Relaxed structures: F

Hydrostatic pressure was applied to F. The atoms and the lattice relaxed at each pressure.

F (Cmce), relaxed in HSE06+D3 (VASP):
{"group": "Cmce", "cell": {"a": 5.186, "b": 3.556, "c": 6.761}, "sites": [["F", "8f", 0, 0.0918, 0.0907]]}

F (Cmce), relaxed in rVV10 (our DFT code):
{"group": "Cmce", "cell": {"a": 5.156, "b": 3.305, "c": 6.388}, "sites": [["F", "8f", 0, 0.1006, 0.1001]]}

F (Cmce), relaxed in r2SCAN+D3(BJ) (our DFT code):
{"group": "Cmce", "cell": {"a": 5.055, "b": 3.34, "c": 6.576}, "sites": [["F", "8f", 0, 0.0937, 0.0952]]}

F (Cmce), at 2 GPa, relaxed in HSE06+D3 (VASP):
{"group": "Cmce", "cell": {"a": 4.863, "b": 3.313, "c": 6.484}, "sites": [["F", "8f", 0, 0.0959, 0.0952]]}

F (Cmce), at 2 GPa, relaxed in rVV10 (our DFT code):
{"group": "Cmce", "cell": {"a": 4.845, "b": 3.161, "c": 6.214}, "sites": [["F", "8f", 0, 0.107, 0.1026]]}

F (Cmce), at 2 GPa, relaxed in r2SCAN+D3(BJ) (our DFT code):
{"group": "Cmce", "cell": {"a": 4.752, "b": 3.165, "c": 6.351}, "sites": [["F", "8f", 0, 0.1003, 0.0983]]}

F (Cmce), at 4 GPa, relaxed in HSE06+D3 (VASP):
{"group": "Cmce", "cell": {"a": 4.691, "b": 3.186, "c": 6.352}, "sites": [["F", "8f", 0, 0.0998, 0.0971]]}

F (Cmce), at 4 GPa, relaxed in rVV10 (our DFT code):
{"group": "Cmce", "cell": {"a": 4.697, "b": 3.088, "c": 6.116}, "sites": [["F", "8f", 0, 0.111, 0.104]]}

F (Cmce), at 4 GPa, relaxed in r2SCAN+D3(BJ) (our DFT code):
{"group": "Cmce", "cell": {"a": 4.612, "b": 3.07, "c": 6.249}, "sites": [["F", "8f", 0, 0.1035, 0.0999]]}

F (Cmce), at 6 GPa, relaxed in HSE06+D3 (VASP):
{"group": "Cmce", "cell": {"a": 4.573, "b": 3.096, "c": 6.276}, "sites": [["F", "8f", 0, 0.1013, 0.0985]]}

F (Cmce), at 6 GPa, relaxed in rVV10 (our DFT code):
{"group": "Cmce", "cell": {"a": 4.599, "b": 3.033, "c": 6.05}, "sites": [["F", "8f", 0, 0.1138, 0.105]]}

F (Cmce), at 6 GPa, relaxed in r2SCAN+D3(BJ) (our DFT code):
{"group": "Cmce", "cell": {"a": 4.512, "b": 3.016, "c": 6.163}, "sites": [["F", "8f", 0, 0.1065, 0.101]]}

F (Cmce), at 8 GPa, relaxed in HSE06+D3 (VASP):
{"group": "Cmce", "cell": {"a": 4.493, "b": 3.038, "c": 6.213}, "sites": [["F", "8f", 0, 0.1029, 0.0995]]}

F (Cmce), at 8 GPa, relaxed in rVV10 (our DFT code):
{"group": "Cmce", "cell": {"a": 4.523, "b": 2.991, "c": 5.997}, "sites": [["F", "8f", 0, 0.1162, 0.1058]]}

F (Cmce), at 8 GPa, relaxed in r2SCAN+D3(BJ) (our DFT code):
{"group": "Cmce", "cell": {"a": 4.437, "b": 2.971, "c": 6.101}, "sites": [["F", "8f", 0, 0.1086, 0.1018]]}
